Relaxed structures: Ti3VCN3

In Ti3VCN3, every V atom was replaced by Nb, Mo or Ru. Each began in the structure of Ti3VCN3, and the atoms and the lattice relaxed within its symmetry.

Ti3VCN3 (Pmm2), relaxed in PBEsol:
{"group": "Pmm2", "cell": {"a": 2.957, "b": 4.188, "c": 5.937}, "sites": [["C", "1b", 0, 0.5, 0.996], ["N", "1b", 0, 0.5, 0.5014], ["N", "1c", 0.5, 0, 0.252], ["N", "1c", 0.5, 0, 0.7482], ["Ti", "1a", 0, 0, 0.5043], ["Ti", "1a", 0, 0, 0.9947], ["Ti", "1d", 0.5, 0.5, 0.2451], ["V", "1d", 0.5, 0.5, 0.7584]]}

Ti3NbCN3 (Pmm2), relaxed in PBEsol:
{"group": "Pmm2", "cell": {"a": 3.02, "b": 4.265, "c": 6.069}, "sites": [["C", "1b", 0, 0.5, 0.0079], ["N", "1b", 0, 0.5, 0.492], ["N", "1c", 0.5, 0, 0.2517], ["N", "1c", 0.5, 0, 0.7485], ["Nb", "1d", 0.5, 0.5, 0.755], ["Ti", "1a", 0, 0, 0.0046], ["Ti", "1a", 0, 0, 0.4946], ["Ti", "1d", 0.5, 0.5, 0.2456]]}

Ti3MoCN3 (Pmm2), relaxed in PBEsol:
{"group": "Pmm2", "cell": {"a": 2.989, "b": 4.245, "c": 6.024}, "sites": [["C", "1b", 0, 0.5, 0.0063], ["Mo", "1d", 0.5, 0.5, 0.7622], ["N", "1b", 0, 0.5, 0.4917], ["N", "1c", 0.5, 0, 0.2505], ["N", "1c", 0.5, 0, 0.7475], ["Ti", "1a", 0, 0, 0.4983], ["Ti", "1a", 0, 0, 0.9987], ["Ti", "1d", 0.5, 0.5, 0.2448]]}

Ti3RuCN3 (Pmm2), relaxed in PBEsol:
{"group": "Pmm2", "cell": {"a": 3.027, "b": 4.212, "c": 5.996}, "sites": [["C", "1b", 0, 0.5, 0.0018], ["N", "1b", 0, 0.5, 0.4853], ["N", "1c", 0.5, 0, 0.2443], ["N", "1c", 0.5, 0, 0.7356], ["Ru", "1d", 0.5, 0.5, 0.7917], ["Ti", "1a", 0, 0, 0.5001], ["Ti", "1a", 0, 0, 0.9923], ["Ti", "1d", 0.5, 0.5, 0.2489]]}

Ti3NbCN3 (Pmm2), held on the lattice of Ti3VCN3, relaxed in r2SCAN:
{"group": "Pmm2", "cell": {"a": 2.979, "b": 4.216, "c": 5.981}, "sites": [["C", "1b", 0, 0.5, 0.0089], ["N", "1b", 0, 0.5, 0.4911], ["N", "1c", 0.5, 0, 0.2521], ["N", "1c", 0.5, 0, 0.7482], ["Nb", "1d", 0.5, 0.5, 0.7554], ["Ti", "1a", 0, 0, 0.0041], ["Ti", "1a", 0, 0, 0.4952], ["Ti", "1d", 0.5, 0.5, 0.2452]]}

Ti3NbCN3 (Pmm2), held on the lattice of Ti3VCN3, relaxed in PBEsol:
{"group": "Pmm2", "cell": {"a": 2.957, "b": 4.188, "c": 5.937}, "sites": [["C", "1b", 0, 0.5, 0.0089], ["N", "1b", 0, 0.5, 0.4907], ["N", "1c", 0.5, 0, 0.2515], ["N", "1c", 0.5, 0, 0.7488], ["Nb", "1d", 0.5, 0.5, 0.7537], ["Ti", "1a", 0, 0, 0.0041], ["Ti", "1a", 0, 0, 0.4954], ["Ti", "1d", 0.5, 0.5, 0.2468]]}
